Relaxed structures: W6Cu7

A uniaxial stress strained W6Cu7 along [1-100]. Positive strain is tensile. The atoms and the rest of the lattice relaxed, so that the only stress is the imposed one.

W6Cu7 (R-3m), relaxed in r2SCAN:
{"group": "R-3m", "cell": {"a": 4.799, "c": 25.862}, "sites": [["Cu", "3a", 0, 0, 0], ["Cu", "18h", 0.0029, 0.5015, 0.4092], ["W", "6c", 0, 0, 0.1669], ["W", "6c", 0, 0, 0.35], ["W", "6c", 0, 0, 0.453]]}

W6Cu7 (R-3m), +1% uniaxial strain along [1-100], relaxed in r2SCAN:
{"group": "C2/m", "cell": {"a": 8.395, "b": 4.767, "c": 9.057, "beta": 108.06}, "sites": [["Cu", "2a", 0, 0, 0], ["Cu", "4i", 0.0925, 0, 0.7727], ["Cu", "8j", 0.16, 0.2521, 0.2278], ["W", "4i", 0.0467, 0.5, 0.641], ["W", "4i", 0.1507, 0.5, 0.9501], ["W", "4i", 0.1669, 0, 0.5006]]}

W6Cu7 (R-3m), +2% uniaxial strain along [1-100], relaxed in r2SCAN:
{"group": "C2/m", "cell": {"a": 8.478, "b": 4.742, "c": 9.058, "beta": 108.3}, "sites": [["Cu", "2a", 0, 0, 0], ["Cu", "4i", 0.0927, 0, 0.773], ["Cu", "8j", 0.1601, 0.252, 0.228], ["W", "4i", 0.0466, 0.5, 0.6411], ["W", "4i", 0.1514, 0.5, 0.9502], ["W", "4i", 0.167, 0, 0.5007]]}

W6Cu7 (R-3m), +2% uniaxial strain along [1-100], relaxed in PBEsol:
{"group": "C2/m", "cell": {"a": 8.441, "b": 4.726, "c": 9.027, "beta": 108.28}, "sites": [["Cu", "2a", 0, 0, 0], ["Cu", "4i", 0.0928, 0, 0.773], ["Cu", "8j", 0.1602, 0.252, 0.2282], ["W", "4i", 0.0464, 0.5, 0.6409], ["W", "4i", 0.1512, 0.5, 0.9504], ["W", "4i", 0.1668, 0, 0.5008]]}

W6Cu7 (R-3m), +3% uniaxial strain along [1-100], relaxed in r2SCAN:
{"group": "C2/m", "cell": {"a": 8.561, "b": 4.722, "c": 9.057, "beta": 108.53}, "sites": [["Cu", "2a", 0, 0, 0], ["Cu", "4i", 0.0929, 0, 0.7733], ["Cu", "8j", 0.1602, 0.2519, 0.2282], ["W", "4i", 0.0464, 0.5, 0.6413], ["W", "4i", 0.1521, 0.5, 0.9503], ["W", "4i", 0.167, 0, 0.5008]]}

W6Cu7 (R-3m), +3% uniaxial strain along [1-100], relaxed in PBEsol:
{"group": "C2/m", "cell": {"a": 8.523, "b": 4.706, "c": 9.024, "beta": 108.51}, "sites": [["Cu", "2a", 0, 0, 0], ["Cu", "4i", 0.093, 0, 0.7733], ["Cu", "8j", 0.1604, 0.2519, 0.2285], ["W", "4i", 0.0463, 0.5, 0.6411], ["W", "4i", 0.1518, 0.5, 0.9505], ["W", "4i", 0.1667, 0, 0.5008]]}

W6Cu7 (R-3m), +3% uniaxial strain along [1-100], other dimensions held, relaxed in r2SCAN:
{"group": "C2/m", "cell": {"a": 8.561, "b": 4.799, "c": 9.081, "beta": 108.32}, "sites": [["Cu", "2a", 0, 0, 0], ["Cu", "4i", 0.0925, 0, 0.7725], ["Cu", "8j", 0.1603, 0.2521, 0.2283], ["W", "4i", 0.0469, 0.5, 0.6416], ["W", "4i", 0.1515, 0.5, 0.9499], ["W", "4i", 0.1672, 0, 0.5012]]}

W6Cu7 (R-3m), +3% uniaxial strain along [1-100], other dimensions held, relaxed in PBEsol:
{"group": "C2/m", "cell": {"a": 8.523, "b": 4.778, "c": 9.055, "beta": 108.29}, "sites": [["Cu", "2a", 0, 0, 0], ["Cu", "4i", 0.0927, 0, 0.7725], ["Cu", "8j", 0.1604, 0.2521, 0.2285], ["W", "4i", 0.0467, 0.5, 0.6412], ["W", "4i", 0.1514, 0.5, 0.9502], ["W", "4i", 0.167, 0, 0.5012]]}
